Tetragonal CsK3Cr2F12 from first principles

The starting structure is that of RbK3Mn2F12 (P-4m2), with Mn replaced by Cr, and Rb replaced by Cs.

VASP relaxed the atoms and the lattice in PBE+U, with PBE PAW potentials (F, K_sv, Cr_pv, Cs_sv), a 520 eV cutoff, Gaussian smearing of 0.05 eV, U = 3.7 eV on Cr d and 4×4×3 k-points along the computed cell's own vectors. r2SCAN was run once at that geometry, with no U, from the same starting spins. Its potential for Cr has the 3p shell in the core. The spins are collinear and spin–orbit coupling is left out, so no moment has an orbital part. An atom's moment is the part within a sphere round it, so the atoms' moments needn't add up to the cell's. In a test, such moments on V to Ni lay typically 0.2 to 0.4 μB from measured ordered moments. In a test, a search of spin orders like the one below ended with antiparallel spins for three in four known antiferromagnets, and with parallel ones for seven in eight ferromagnets.

Computing times, on virtual CPUs of a shared Intel Xeon server
Method | k-points | Work | Runs | Total CPU time
PBE+U (VASP) | 4×4×3 | 1 cell of 18 atoms, relaxed | 5 | 85 min
r2SCAN (VASP) | 4×4×3 | 1 cell of 18 atoms, fixed geometry | 1 | 70 min
A total includes any relaxation, mostly from another method's geometry, and further runs for band edges, spin states, other properties or references, whose cells and meshes can differ.

The PBE+U formation energy is against the pure elements, each relaxed by the same method but with no U on Cr. It includes the fitted corrections of Wang et al. (2021) that the Materials Project uses: −0.462 eV for each F and −1.999 eV for each Cr. In a test on known compounds, such values lay typically 0.05 eV per atom from measured enthalpies, and over 0.18 in one case of ten. It doesn't show whether the crystal is stable against other compounds.

The crystal is tetragonal, P-4m2 (No. 115), with a = 6.175 Å, c = 8.436 Å. These and the sites are of the conventional cell, and the computed one has 18 atoms.

Element | Site | Position | Spin moment in PBE+U (μB) | Spin moment in r2SCAN (μB)
F | 2g | 0, 1/2, 0.4543 | −0.01 | −0.01
F | 2g | 0, 1/2, 0.0172 | −0.02 | −0.02
F | 8l | 0.2113, 0.2833, 0.2345 | 0.00 | 0.01
K | 1a | 0, 0, 0 | 0.00 | 0.00
K | 1b | 1/2, 1/2, 0 | 0.00 | 0.00
K | 1d | 0, 0, 1/2 | 0.00 | 0.00
Cr | 2g | 0, 1/2, 0.2343 | 2.01 | 1.95
Cs | 1c | 1/2, 1/2, 1/2 | 0.00 | 0.00

Net spin moment of the 18-atom cell: PBE+U gives 4.00 μB, r2SCAN gives 4.01 μB
Formation energy: PBE+U gives −2.970 eV/atom
Volume: PBE+U gives 17.87 Å³ per atom

In PBE+U the state given has parallel spins, and a gap at the computed k-points. Its spins started with sizes of 4 μB on Cr. The crystal was first relaxed from a start with parallel spins, and one other pattern of signs was then tried at that geometry. The first state is the one given. The other had antiparallel spins that cancel, and lay within 1 meV per atom of Cr of it, above or below. So small a difference leaves the true order open. The relaxation kept the symmetry of the atoms and their starting spins. Any distortions of under 0.02 Å were then averaged out.